Relaxed structures from a DFT study of Au on Si's site in SiC (F-43m); neutral

They can include metastable forms, forms that only their symmetry keeps from distorting, and reference structures, such as a clean host or a free molecule. Many lattices were held, and may come from another functional.

A supercell with the defect (1 Au, 32 C and 31 Si atoms, net moment 3 μB), relaxed in r2SCAN:
64
Lattice="0 8.7081 0 -8.7081 0 0 0 0 8.7081" pbc="T T T"
Si -4.355 0 0
Au 0 0.001 0
Si -2.201 2.201 0.006
Si -4.355 4.355 0
Si -0.001 4.355 0
Si -6.508 6.508 0.006
C -3.27 1.091 1.091
C -5.428 3.281 1.092
C -1.091 3.27 1.091
C -7.618 5.439 1.091
C -3.281 5.428 1.092
C -5.44 7.618 1.091
C -7.484 1.225 1.225
C -1.225 7.484 1.225
Si -2.201 0.006 2.2
Si -4.355 2.181 2.18
Si -0.006 2.201 2.201
Si -6.529 4.354 2.18
Si -2.181 4.355 2.18
Si -8.703 6.508 2.2
Si -4.354 6.528 2.18
Si -6.508 8.703 2.201
C -5.428 1.092 3.281
C -1.091 1.091 3.269
C -7.617 3.281 3.281
C -3.267 3.267 3.267
C -5.442 5.442 3.267
C -1.092 5.428 3.281
C -7.618 7.618 3.269
C -3.281 7.617 3.281
Si -4.355 0 4.354
Si -0.001 0 4.354
Si -6.529 2.181 4.354
Si -2.181 2.181 4.355
Si -4.355 4.355 4.354
Si -0.001 4.355 4.354
Si -6.529 6.528 4.355
Si -2.181 6.528 4.354
C -7.618 1.091 5.439
C -3.281 1.092 5.428
C -5.442 3.267 5.442
C -1.092 3.281 5.428
C -7.617 5.428 5.428
C -3.267 5.442 5.442
C -5.428 7.617 5.428
C -1.091 7.618 5.439
Si -6.508 0.006 6.508
Si -8.703 2.201 6.508
Si -4.354 2.181 6.528
Si -6.529 4.355 6.528
Si -2.181 4.354 6.528
Si -4.355 6.528 6.528
Si -0.006 6.508 6.508
Si -2.201 8.703 6.508
C -1.226 1.225 7.483
C -7.484 7.484 7.483
C -5.44 1.091 7.618
C -7.618 3.27 7.618
C -3.281 3.281 7.616
C -5.428 5.428 7.616
C -1.091 5.439 7.618
C -3.27 7.618 7.618
Si -6.508 2.201 8.703
Si -2.201 6.508 8.703

A supercell with the defect (1 Au, 108 C and 107 Si atoms, net moment 3 μB), relaxed in r2SCAN:
216
Lattice="0 13.0622 0 -13.0622 0 0 0 0 13.0622" pbc="T T T"
Si -8.707 0 0
Si -4.355 0 0
Si -6.531 2.179 0
Si -2.204 2.204 0.006
Si -8.696 4.366 0
Si -4.366 4.366 0.001
Si 0 4.355 0
Si -10.883 6.531 0
Si -6.531 6.531 0.001
Si -2.179 6.531 0
Si -8.696 8.697 0.001
Si -4.365 8.697 -0.001
Si 0 8.707 0
Si -10.858 10.858 0.006
Si -6.531 10.884 0
C -7.62 1.089 1.089
C -3.271 1.091 1.091
C -9.774 3.289 1.092
C -5.446 3.269 1.09
C -1.091 3.27 1.091
C -11.973 5.443 1.089
C -7.614 5.448 1.09
C -3.269 5.445 1.09
C -9.794 7.617 1.09
C -5.448 7.614 1.09
C -1.089 7.619 1.089
C -11.971 9.791 1.091
C -7.617 9.793 1.09
C -3.288 9.774 1.092
C -9.792 11.971 1.091
C -5.443 11.973 1.089
C -11.833 1.229 1.23
C -1.228 11.835 1.228
Si -6.531 0 2.179
Si -2.204 0.005 2.204
Si -8.702 2.181 2.181
Si -4.359 2.18 2.18
Si -0.006 2.204 2.204
Si -10.881 4.36 2.181
Si -6.531 4.357 2.179
Si -2.18 4.359 2.18
Si -8.705 6.531 2.179
Si -4.357 6.532 2.179
Si 0 6.531 2.179
Si -10.882 8.703 2.18
Si -6.531 8.706 2.179
Si -2.181 8.703 2.181
Si -13.057 10.859 2.204
Si -8.703 10.882 2.18
Si -4.36 10.882 2.181
Si -10.858 13.057 2.204
C -9.774 1.092 3.289
C -5.445 1.09 3.269
C -1.091 1.091 3.271
C -11.97 3.289 3.289
C -7.617 3.269 3.269
C -3.268 3.267 3.268
C -9.793 5.446 3.269
C -5.443 5.443 3.268
C -1.09 5.445 3.269
C -11.972 7.617 3.269
C -7.619 7.619 3.268
C -3.269 7.617 3.269
C -9.795 9.795 3.268
C -5.445 9.793 3.269
C -1.092 9.774 3.288
C -11.971 11.971 3.271
C -7.617 11.972 3.269
C -3.288 11.97 3.288
Si -4.365 0.001 4.365
Si 0 0 4.355
Si -10.881 2.181 4.36
Si -6.531 2.18 4.356
Si -2.18 2.18 4.359
Si -8.706 4.356 4.356
Si -4.355 4.356 4.355
Si -0.001 4.366 4.366
Si -10.883 6.531 4.356
Si -6.531 6.531 4.355
Si -2.179 6.532 4.357
Si -8.706 8.707 4.355
Si -4.356 8.707 4.356
Si 0.001 8.697 4.365
Si -10.882 10.882 4.359
Si -6.531 10.883 4.357
Si -2.181 10.882 4.36
Si -8.696 13.061 4.366
C -11.973 1.089 5.443
C -7.614 1.09 5.448
C -3.269 1.09 5.445
C -9.793 3.269 5.446
C -5.443 3.268 5.443
C -1.09 3.269 5.446
C -11.972 5.448 5.448
C -7.619 5.443 5.444
C -3.268 5.443 5.443
C -9.795 7.619 5.443
C -5.444 7.619 5.444
C -1.09 7.614 5.448
C -11.972 9.793 5.445
C -7.619 9.795 5.443
C -3.269 9.793 5.445
C -9.794 11.972 5.446
C -5.448 11.972 5.448
C -1.089 11.973 5.443
Si -10.883 0 6.531
Si -6.531 -0.001 6.531
Si -2.179 0 6.531
Si -8.706 2.18 6.531
Si -4.356 2.18 6.531
Si 0 2.179 6.531
Si -10.883 4.357 6.531
Si -6.531 4.356 6.531
Si -2.179 4.357 6.531
Si -8.707 6.531 6.531
Si -4.355 6.531 6.531
Si -0.001 6.531 6.531
Si -10.883 8.706 6.531
Si -6.531 8.707 6.531
Si -2.179 8.706 6.531
Si -8.705 10.883 6.531
Si -4.357 10.883 6.531
Si 0 10.884 6.531
C -9.794 1.09 7.617
C -5.448 1.09 7.614
C -1.089 1.089 7.62
C -11.972 3.269 7.617
C -7.619 3.268 7.619
C -3.269 3.269 7.617
C -9.795 5.443 7.619
C -5.444 5.443 7.619
C -1.09 5.448 7.614
C -11.972 7.614 7.614
C -7.619 7.619 7.619
C -3.268 7.619 7.619
C -9.793 9.793 7.617
C -5.443 9.795 7.619
C -1.09 9.793 7.617
C -11.973 11.973 7.62
C -7.614 11.972 7.614
C -3.269 11.972 7.617
Si -8.696 0 8.696
Si 0 0 8.707
Si -10.882 2.18 8.704
Si -6.531 2.18 8.706
Si -2.181 2.181 8.702
Si -8.707 4.356 8.707
Si -4.356 4.356 8.706
Si 0 4.366 8.696
Si -10.883 6.531 8.706
Si -6.531 6.531 8.707
Si -2.179 6.531 8.705
Si -8.706 8.706 8.706
Si -4.355 8.707 8.706
Si -0.001 8.697 8.696
Si -10.881 10.882 8.702
Si -6.531 10.883 8.705
Si -2.18 10.882 8.703
Si -4.366 13.061 8.696
C -11.972 1.091 9.792
C -7.617 1.09 9.794
C -3.289 1.092 9.774
C -9.795 3.267 9.795
C -5.446 3.269 9.793
C -1.092 3.289 9.774
C -11.972 5.445 9.794
C -7.619 5.443 9.795
C -3.269 5.446 9.793
C -9.793 7.616 9.793
C -5.443 7.619 9.795
C -1.09 7.617 9.794
C -11.97 9.773 9.774
C -7.617 9.793 9.793
C -3.268 9.795 9.795
C -9.774 11.97 9.774
C -5.446 11.972 9.794
C -1.091 11.971 9.792
Si -10.858 0.004 10.858
Si -6.531 0 10.883
Si -13.058 2.204 10.858
Si -8.704 2.18 10.882
Si -4.36 2.181 10.881
Si -10.882 4.359 10.882
Si -6.531 4.357 10.883
Si -2.181 4.36 10.881
Si -8.706 6.531 10.883
Si -4.356 6.531 10.883
Si 0 6.531 10.883
Si -10.881 8.702 10.881
Si -6.531 8.706 10.883
Si -2.18 8.703 10.882
Si -8.702 10.882 10.881
Si -4.359 10.882 10.882
Si -0.006 10.858 10.858
Si -2.204 13.057 10.858
C -1.23 1.229 11.833
C -11.833 11.833 11.833
C -9.792 1.091 11.972
C -5.443 1.089 11.973
C -11.972 3.27 11.972
C -7.617 3.269 11.972
C -3.289 3.289 11.97
C -9.794 5.445 11.972
C -5.448 5.448 11.972
C -1.089 5.443 11.973
C -11.973 7.619 11.973
C -7.614 7.614 11.972
C -3.269 7.617 11.972
C -9.774 9.773 11.97
C -5.445 9.793 11.972
C -1.091 9.791 11.971
C -7.62 11.973 11.973
C -3.271 11.971 11.971
Au -13.06 0.002 13.06
Si -10.858 2.204 13.058
Si -2.204 10.859 13.057

A supercell with the defect (1 Au, 32 C and 31 Si atoms, net moment 3 μB), relaxed in HSE06 with r2SCAN's correction to the forces for the k-mesh:
64
Lattice="0 8.6873 0 -8.6873 0 0 0 0 8.6873" pbc="T T T"
Au 0 0.001 0
Si -2.195 2.196 0.006
Si -6.491 6.493 0.006
C -3.263 1.087 1.089
C -5.416 3.272 1.09
C -1.089 3.261 1.089
C -7.6 5.425 1.089
C -3.273 5.414 1.09
C -5.427 7.598 1.089
C -7.468 1.219 1.221
C -1.22 7.467 1.22
Si -2.195 0.008 2.195
Si -4.344 2.176 2.174
Si -0.006 2.196 2.195
Si -6.512 4.344 2.174
Si -2.174 4.345 2.174
Si -8.68 6.493 2.195
Si -4.342 6.513 2.174
Si -6.491 8.681 2.195
C -5.416 1.088 3.273
C -1.089 1.087 3.263
C -7.599 3.271 3.273
C -3.26 3.258 3.26
C -5.43 5.428 3.26
C -1.09 5.414 3.273
C -7.6 7.598 3.263
C -3.273 7.598 3.273
Si -8.686 0.001 4.343
Si -4.343 0.001 4.343
Si -6.511 2.176 4.342
Si -2.174 2.176 4.344
Si -8.686 4.345 4.343
Si -4.343 4.345 4.343
Si -6.512 6.513 4.344
Si -2.174 6.513 4.342
C -7.6 1.087 5.427
C -3.273 1.088 5.416
C -5.43 3.258 5.43
C -1.09 3.272 5.416
C -7.599 5.414 5.416
C -3.26 5.428 5.43
C -5.416 7.598 5.416
C -1.089 7.598 5.427
Si -6.491 0.008 6.491
Si -8.679 2.197 6.491
Si -4.342 2.176 6.511
Si -6.511 4.346 6.511
Si -2.174 4.344 6.512
Si -4.344 6.513 6.512
Si -0.006 6.493 6.491
Si -2.195 8.681 6.491
C -1.221 1.219 7.468
C -7.469 7.467 7.469
C -5.427 1.087 7.6
C -7.6 3.261 7.6
C -3.273 3.271 7.599
C -5.416 5.414 7.599
C -1.089 5.425 7.6
C -3.263 7.598 7.6
Si -4.343 0.001 8.686
Si -6.491 2.197 8.679
Si -8.686 4.345 8.686
Si -4.343 4.345 8.686
Si -2.195 6.493 8.68

A supercell with the defect (1 Au, 32 C and 31 Si atoms, net moment 3 μB), relaxed in PBEsol with r2SCAN's correction to the forces for the k-mesh:
64
Lattice="0 8.7165 0 -8.7165 0 0 0 0 8.7165" pbc="T T T"
Si -4.357 0.001 -0.001
Si -2.2 2.201 0.007
Si -4.357 4.359 0.001
Si 0.001 4.359 -0.001
Si -6.515 6.517 0.007
C -3.274 1.091 1.093
C -5.435 3.281 1.094
C -1.093 3.272 1.093
C -7.626 5.442 1.093
C -3.283 5.434 1.093
C -5.444 7.624 1.093
C -7.501 1.215 1.218
C -1.214 7.502 1.214
Si -2.198 0.009 2.198
Si -4.359 2.183 2.181
Si -0.007 2.201 2.2
Si -6.534 4.358 2.181
Si -2.181 4.361 2.181
Si -8.708 6.518 2.198
Si -4.355 6.536 2.181
Si -6.515 8.709 2.2
C -5.435 1.092 3.284
C -1.093 1.091 3.274
C -7.625 3.282 3.284
C -3.27 3.269 3.27
C -5.448 5.446 3.27
C -1.093 5.434 3.283
C -7.626 7.624 3.274
C -3.283 7.623 3.283
Si -4.357 -0.001 4.357
Si 0.001 0.001 4.357
Si -6.534 2.183 4.356
Si -2.181 2.183 4.359
Si -4.357 4.359 4.357
Si -0.001 4.359 4.357
Si -6.534 6.536 4.359
Si -2.181 6.536 4.355
C -7.626 1.09 5.445
C -3.284 1.092 5.435
C -5.448 3.268 5.448
C -1.094 3.281 5.435
C -7.625 5.433 5.435
C -3.27 5.446 5.448
C -5.435 7.622 5.435
C -1.093 7.624 5.444
Si -6.516 0.009 6.516
Si -8.708 2.201 6.516
Si -4.356 2.183 6.534
Si -6.534 4.36 6.534
Si -2.181 4.358 6.534
Si -4.359 6.536 6.534
Si -0.007 6.517 6.515
Si -2.2 8.709 6.515
C -1.218 1.215 7.501
C -7.502 7.499 7.502
C -5.445 1.09 7.626
C -7.626 3.272 7.626
C -3.284 3.282 7.625
C -5.435 5.433 7.625
C -1.093 5.442 7.626
C -3.274 7.624 7.626
Au -8.715 0.002 8.715
Si -6.516 2.201 8.708
Si -2.198 6.518 8.708
